Relaxed structures: BaAuAl2Ge

One point defect at a time was put into BaAuAl2Ge: Ge vacancy; Ba vacancy; Al-on-Au antisite. The perfect cell has 25 atoms. Its lattice was held, and the atoms relaxed.

A neutral Ge vacancy in BaAuAl2Ge (I4mm), 25-atom cell, relaxed in r2SCAN:
{"group": "I4", "cell": {"a": 9.935, "c": 11.377}, "sites": [["Al", "4b", 0, 0.5, 0.0479], ["Al", "8c", 0.102, 0.2038, 0.549], ["Al", "8c", 0.1056, 0.2069, 0.0438], ["Au", "2a", 0, 0, 0.1322], ["Au", "8c", 0.0984, 0.6995, 0.6629], ["Ba", "2a", 0, 0, 0.7977], ["Ba", "8c", 0.0961, 0.7072, 0.299], ["Ge", "8c", 0.0999, 0.6989, 0.9064]]}

A neutral Ge vacancy in BaAuAl2Ge (I4mm), 25-atom cell, relaxed in PBEsol:
{"group": "I4", "cell": {"a": 9.903, "c": 11.115}, "sites": [["Al", "4b", 0, 0.5, 0.0466], ["Al", "8c", 0.1011, 0.2015, 0.5481], ["Al", "8c", 0.1044, 0.2063, 0.0435], ["Au", "2a", 0, 0, 0.138], ["Au", "8c", 0.0983, 0.6996, 0.6644], ["Ba", "2a", 0, 0, 0.7991], ["Ba", "8c", 0.0961, 0.7065, 0.3004], ["Ge", "8c", 0.1001, 0.6993, 0.9037]]}

A neutral Ba vacancy in BaAuAl2Ge (I4mm), 25-atom cell, relaxed in r2SCAN:
{"group": "I4", "cell": {"a": 9.935, "c": 11.377}, "sites": [["Al", "4b", 0, 0.5, 0.1444], ["Al", "8c", 0.0977, 0.1984, 0.1498], ["Al", "8c", 0.0988, 0.1948, 0.6409], ["Au", "2a", 0, 0, 0.7631], ["Au", "8c", 0.1031, 0.6989, 0.2591], ["Ba", "8c", 0.1024, 0.6989, 0.8989], ["Ge", "2a", 0, 0, 0.007], ["Ge", "8c", 0.0988, 0.7025, 0.504]]}

A neutral Ba vacancy in BaAuAl2Ge (I4mm), 25-atom cell, relaxed in PBEsol:
{"group": "I4", "cell": {"a": 9.903, "c": 11.115}, "sites": [["Al", "4b", 0, 0.5, 0.1436], ["Al", "8c", 0.0984, 0.1997, 0.1495], ["Al", "8c", 0.0988, 0.1946, 0.6407], ["Au", "2a", 0, 0, 0.7655], ["Au", "8c", 0.1031, 0.6985, 0.2608], ["Ba", "8c", 0.1016, 0.6996, 0.9015], ["Ge", "2a", 0, 0, 0.0053], ["Ge", "8c", 0.0984, 0.7029, 0.5004]]}

A neutral Al-on-Au antisite in BaAuAl2Ge (I4mm), 25-atom cell, relaxed in r2SCAN:
{"group": "I4", "cell": {"a": 9.935, "c": 11.377}, "sites": [["Al", "2a", 0, 0, 0.7707], ["Al", "4b", 0, 0.5, 0.1458], ["Al", "8c", 0.1005, 0.2008, 0.6443], ["Al", "8c", 0.1013, 0.2026, 0.1459], ["Au", "8c", 0.0997, 0.7002, 0.2572], ["Ba", "2a", 0, 0, 0.3953], ["Ba", "8c", 0.0998, 0.6984, 0.8989], ["Ge", "2a", 0, 0, 0.0096], ["Ge", "8c", 0.0997, 0.7002, 0.5048]]}

A neutral Al-on-Au antisite in BaAuAl2Ge (I4mm), 25-atom cell, relaxed in PBEsol:
{"group": "I4", "cell": {"a": 9.903, "c": 11.115}, "sites": [["Al", "2a", 0, 0, 0.7721], ["Al", "4b", 0, 0.5, 0.1452], ["Al", "8c", 0.1006, 0.2012, 0.643], ["Al", "8c", 0.1014, 0.203, 0.1461], ["Au", "8c", 0.1, 0.6999, 0.2598], ["Ba", "2a", 0, 0, 0.3961], ["Ba", "8c", 0.0994, 0.6996, 0.9007], ["Ge", "2a", 0, 0, 0.0101], ["Ge", "8c", 0.0993, 0.7001, 0.5011]]}

A neutral Al-on-Au antisite in BaAuAl2Ge (I4mm), 25-atom cell, relaxed in r2SCAN+SOC:
{"group": "I4", "cell": {"a": 9.93, "c": 11.334}, "sites": [["Al", "2a", 0, 0, 0.7709], ["Al", "4b", 0, 0.5, 0.1462], ["Al", "8c", 0.1007, 0.2013, 0.6443], ["Al", "8c", 0.1011, 0.2025, 0.1463], ["Au", "8c", 0.0998, 0.7003, 0.2569], ["Ba", "2a", 0, 0, 0.3953], ["Ba", "8c", 0.0997, 0.6984, 0.8991], ["Ge", "2a", 0, 0, 0.0095], ["Ge", "8c", 0.0996, 0.7003, 0.5043]]}
